AgGaSeTe (P-6m2)

AgGaSeTe was derived from InGaSeTe (P-6m2; itself made from InSe by substitution) by replacing In by Ag.

How was it computed?
GPAW relaxed the cell in PBE+D3(BJ), with GPAW's PBE PAW data sets, plane waves to 550 eV, Gaussian smearing of 0.1 eV, D3(BJ) dispersion.

Computing times, on virtual CPUs of a shared server
Method | k-points | One run
PBE+D3(BJ) (GPAW) | 10×10×2 | 1.8 min on 2 CPUs
One run is the wall time to compute the 8-atom cell from scratch, at fixed geometry with those k-points, plus any analysis of its bands, orbitals and charges, which differs between methods.

A machine-learned potential finds that this structure, once disturbed, distorts and gains at least 104 meV per atom. The density of states is a broadened average over interpolated bands, and can be 20% or more from the value at the Fermi level itself.

What does the calculation predict?
Method | Formation energy (eV/atom) | Volume per atom (Å³) | Density of states at E_F (states/eV per atom) | Highest phonon at Γ (cm⁻¹)
PBE+D3(BJ) | 0.029 | 27.81 | 0.49 | 266

It has no band gap in PBE+D3(BJ), and the states at the Fermi level are mainly Se p and Ag d.

What is known of its stability?
At 0 K, PBE+D3(BJ) finds a vibration that is very soft or unstable. In PBE+D3(BJ) it is unstable against its elements.

Where are the atoms?
The crystal is hexagonal, P-6m2 (No. 187), with a = 4.117 Å, c = 15.155 Å. Its sites are Ga 2i (2/3, 1/3, 0.0815); Se 2i (2/3, 1/3, 0.3587); Ag 2g (0, 0, 0.4078); Te 2g (0, 0, 0.1638).